Relaxed structures: ZrSn3S4Se4

In ZrSn3S4Se4, one S atom in 12 (site 1 of 4) was replaced by Cl, Sb or Bi. All runs used one cell of 36 atoms, in which the atoms and the lattice relaxed.

Cl substituting for S (site 1 of 4) in ZrSn3S4Se4 (P3m1), 1 in 12, spin-polarized, relaxed in PBE+D3(BJ) (GPAW):
{"group": "P31m", "cell": {"a": 6.465, "c": 23.755}, "sites": [["Cl", "1a", 0, 0, 0.1318], ["S", "1a", 0, 0, 0.6224], ["S", "2b", "1/3", "2/3", 0.1297], ["S", "2b", "1/3", "2/3", 0.6224], ["S", "3c", 0, 0.6665, 0.2492], ["S", "3c", 0, 0.6667, 0.4998], ["Se", "3c", 0, 0.3336, 0.3789], ["Se", "3c", 0, 0.3345, 0.8789], ["Se", "3c", 0, 0.6673, 0.7442], ["Se", "3c", 0, 0.6783, 0.998], ["Sn", "1a", 0, 0, 0.3112], ["Sn", "2b", "1/3", "2/3", 0.3111], ["Sn", "3c", 0, 0.3333, 0.5613], ["Sn", "3c", 0, 0.3516, 0.0648], ["Zr", "1a", 0, 0, 0.8116], ["Zr", "2b", "1/3", "2/3", 0.8109]]}

Sb substituting for S (site 1 of 4) in ZrSn3S4Se4 (P3m1), 1 in 12, spin-polarized, relaxed in PBE+D3(BJ) (GPAW):
{"group": "P31m", "cell": {"a": 6.466, "c": 23.894}, "sites": [["S", "1a", 0, 0, 0.622], ["S", "2b", "1/3", "2/3", 0.1277], ["S", "2b", "1/3", "2/3", 0.6221], ["S", "3c", 0, 0.6657, 0.2496], ["S", "3c", 0, 0.6665, 0.5004], ["Sb", "1a", 0, 0, 0.1459], ["Se", "3c", 0, 0.332, 0.3794], ["Se", "3c", 0, 0.334, 0.877], ["Se", "3c", 0, 0.6639, 0.9959], ["Se", "3c", 0, 0.6671, 0.7433], ["Sn", "1a", 0, 0, 0.3118], ["Sn", "2b", "1/3", "2/3", 0.312], ["Sn", "3c", 0, 0.3334, 0.5615], ["Sn", "3c", 0, 0.3381, 0.0649], ["Zr", "1a", 0, 0, 0.8106], ["Zr", "2b", "1/3", "2/3", 0.8102]]}

Bi substituting for S (site 1 of 4) in ZrSn3S4Se4 (P3m1), 1 in 12, spin-polarized, relaxed in PBE+D3(BJ) (GPAW):
{"group": "P31m", "cell": {"a": 6.469, "c": 24.004}, "sites": [["Bi", "1a", 0, 0, 0.1494], ["S", "1a", 0, 0, 0.6221], ["S", "2b", "1/3", "2/3", 0.1265], ["S", "2b", "1/3", "2/3", 0.6221], ["S", "3c", 0, 0.6666, 0.5009], ["S", "3c", 0, 0.6666, 0.2513], ["Se", "3c", 0, 0.3329, 0.3807], ["Se", "3c", 0, 0.334, 0.8758], ["Se", "3c", 0, 0.6639, 0.9946], ["Se", "3c", 0, 0.6671, 0.7428], ["Sn", "1a", 0, 0, 0.3141], ["Sn", "2b", "1/3", "2/3", 0.3134], ["Sn", "3c", 0, 0.3334, 0.5618], ["Sn", "3c", 0, 0.339, 0.0629], ["Zr", "1a", 0, 0, 0.8096], ["Zr", "2b", "1/3", "2/3", 0.8093]]}
